Relaxed structures: K2CoSnO4

One point defect at a time was put into K2CoSnO4: K vacancy (site 2 of 2); Sn vacancy. The perfect cell has 32 atoms. Its lattice was held, and the atoms relaxed.

K2CoSnO4 (I-4), spin-polarized, relaxed in r2SCAN (VASP):
{"group": "I-4", "cell": {"a": 5.946, "c": 7.377}, "sites": [["Co", "2b", 0, 0, 0.5], ["K", "2a", 0, 0, 0], ["K", "2c", 0, 0.5, 0.25], ["O", "8g", 0.1495, 0.2592, 0.61], ["Sn", "2d", 0, 0.5, 0.75]]}

K2CoSnO4 (I-4), spin-polarized, relaxed in PBEsol (VASP):
{"group": "I-4", "cell": {"a": 5.927, "c": 7.324}, "sites": [["Co", "2b", 0, 0, 0.5], ["K", "2a", 0, 0, 0], ["K", "2c", 0, 0.5, 0.25], ["O", "8g", 0.1497, 0.2557, 0.607], ["Sn", "2d", 0, 0.5, 0.75]]}

A neutral K vacancy (site 2 of 2) in K2CoSnO4 (I-4), 32-atom cell, spin-polarized, relaxed in r2SCAN (VASP):
{"group": "I-4", "cell": {"a": 8.408, "c": 14.753}, "sites": [["Co", "8g", 0.2473, 0.7505, 0.6267], ["K", "2a", 0, 0, 0], ["K", "2c", 0, 0.5, 0.25], ["K", "2d", 0, 0.5, 0.75], ["K", "8g", 0.2319, 0.2424, 0.6139], ["O", "8g", 0.045, 0.807, 0.1734], ["O", "8g", 0.0502, 0.309, 0.4243], ["O", "8g", 0.0522, 0.3096, 0.9317], ["O", "8g", 0.0538, 0.8006, 0.6909], ["Sn", "4e", 0, 0, 0.2454], ["Sn", "4f", 0, 0.5, 0.0046]]}

A neutral K vacancy (site 2 of 2) in K2CoSnO4 (I-4), 32-atom cell, spin-polarized, relaxed in PBEsol (VASP):
{"group": "I-4", "cell": {"a": 8.382, "c": 14.648}, "sites": [["Co", "8g", 0.2473, 0.7498, 0.6272], ["K", "2a", 0, 0, 0], ["K", "2c", 0, 0.5, 0.25], ["K", "2d", 0, 0.5, 0.75], ["K", "8g", 0.2289, 0.2403, 0.611], ["O", "8g", 0.0445, 0.8052, 0.1714], ["O", "8g", 0.052, 0.3062, 0.4242], ["O", "8g", 0.0524, 0.3082, 0.9301], ["O", "8g", 0.0546, 0.7996, 0.6899], ["Sn", "4e", 0, 0, 0.2446], ["Sn", "4f", 0, 0.5, 0.0047]]}

A neutral Sn vacancy in K2CoSnO4 (I-4), 32-atom cell, spin-polarized, relaxed in r2SCAN (VASP):
{"group": "I-4", "cell": {"a": 8.408, "c": 14.753}, "sites": [["Co", "8g", 0.2437, 0.252, 0.1262], ["K", "4e", 0, 0, 0.2454], ["K", "4f", 0, 0.5, 0.5084], ["K", "8g", 0.2195, 0.2202, 0.397], ["O", "8g", 0.0334, 0.2972, 0.1837], ["O", "8g", 0.046, 0.8102, 0.9262], ["O", "8g", 0.0614, 0.3081, 0.6824], ["O", "8g", 0.0793, 0.7668, 0.4368], ["Sn", "2a", 0, 0, 0], ["Sn", "2c", 0, 0.5, 0.25], ["Sn", "2d", 0, 0.5, 0.75]]}

A neutral Sn vacancy in K2CoSnO4 (I-4), 32-atom cell, spin-polarized, relaxed in PBEsol (VASP):
{"group": "I-4", "cell": {"a": 8.382, "c": 14.648}, "sites": [["Co", "8g", 0.2425, 0.2548, 0.128], ["K", "4e", 0, 0, 0.2433], ["K", "4f", 0, 0.5, 0.5107], ["K", "8g", 0.218, 0.2202, 0.3981], ["O", "8g", 0.0327, 0.2946, 0.1843], ["O", "8g", 0.0504, 0.807, 0.9273], ["O", "8g", 0.0635, 0.3039, 0.6834], ["O", "8g", 0.0805, 0.7652, 0.4393], ["Sn", "2a", 0, 0, 0], ["Sn", "2c", 0, 0.5, 0.25], ["Sn", "2d", 0, 0.5, 0.75]]}
